Na8Fe5O10 (Cm)

The starting structure is that of Na8Cu5O10 (Cm), with Cu replaced by Fe.

VASP relaxed the atoms and the lattice in PBE+U, with PBE PAW potentials (O, Na_pv, Fe_pv), a 520 eV cutoff, Gaussian smearing of 0.05 eV, U = 5.3 eV on Fe d and 4×4×4 k-points along the computed cell's own vectors. r2SCAN was run once at that geometry, with no U, from the same starting spins. The spins are collinear and spin–orbit coupling is left out, so no moment has an orbital part. An atom's moment is the part within a sphere round it, so the atoms' moments needn't add up to the cell's. In a test, such moments on V to Ni lay typically 0.2 to 0.4 μB from measured ordered moments. In a test, a search of spin orders like the one below ended with antiparallel spins for three in four known antiferromagnets, and with parallel ones for seven in eight ferromagnets.

Computing times, on virtual CPUs of a shared server
Method | k-points | Work | Runs | Total CPU time
PBE+U (VASP) | 4×4×4 | 1 cell of 23 atoms, relaxed | 7 | 22 h
r2SCAN (VASP) | 4×4×4 | 1 cell of 23 atoms, fixed geometry | 1 | 1.7 h
A total includes any relaxation, mostly from another method's geometry, and further runs for band edges, spin states, other properties or references, whose cells and meshes can differ.

The PBE+U formation energy is against the pure elements, each relaxed by the same method but with no U on Fe. It includes the fitted corrections of Wang et al. (2021) that the Materials Project uses: −0.687 eV for each O and −2.256 eV for each Fe. In a test on known compounds, such values lay typically 0.05 eV per atom from measured enthalpies, and over 0.18 in one case of ten. It doesn't show whether the crystal is stable against other compounds.

The crystal is monoclinic, Cm (No. 8), with a = 8.443 Å, b = 14.366 Å, c = 5.821 Å, β = 111.4°. These and the sites are of the conventional cell, and the computed one has 23 atoms.

Element | Site | Position | Spin moment in PBE+U (μB) | Spin moment in r2SCAN (μB)
O | 4b | 0.1763, 0.2987, 0.5276 | 0.03 | 0.12
O | 2a | 0.6231, 0, 0.5274 | 0.09 | 0.18
O | 4b | 0.2576, 0.1002, 0.9754 | 0.04 | 0.13
O | 4b | 0.2855, 0.2874, 0.0069 | 0.03 | 0.12
O | 2a | 0.7878, 0, 0.0474 | 0.09 | 0.17
O | 4b | 0.1548, 0.1101, 0.4882 | 0.04 | 0.12
Na | 4b | 0.4044, 0.1333, 0.3896 | 0.00 | 0.00
Na | 4b | 0.3483, 0.3833, 0.3612 | 0.00 | 0.00
Na | 2a | 0.5219, 0, 0.0998 | 0.00 | 0.00
Na | 4b | 0.0815, 0.2212, 0.1503 | 0.00 | 0.00
Na | 2a | 0.0895, 0, 0.1484 | 0.00 | 0.00
Fe | 4b | 0.2210, 0.1995, 0.7498 | 3.06 | 2.83
Fe | 4b | 0.2231, 0.4014, 0.7849 | 3.71 | 3.59
Fe | 2a | 0.1969, 0, 0.7143 | 3.72 | 3.60

Net spin moment of the 23-atom cell: PBE+U gives 18.00 μB, r2SCAN gives 18.00 μB
Formation energy: PBE+U gives −1.596 eV/atom
Volume: PBE+U gives 14.29 Å³ per atom

In PBE+U the state given has parallel spins, and a gap at the computed k-points. Its spins started with sizes of 5 μB on Fe. The crystal was first relaxed from a start with parallel spins, and two other patterns of signs were then tried at that geometry. The first state is the one given. The nearest other had antiparallel spins that don't cancel, with a net moment of 2.00 μB for this cell, and lay within 1 meV per atom of Fe of it, above or below. So small a difference leaves the true order open. The relaxation kept the symmetry of the atoms and their starting spins. Any distortions of under 0.02 Å were then averaged out.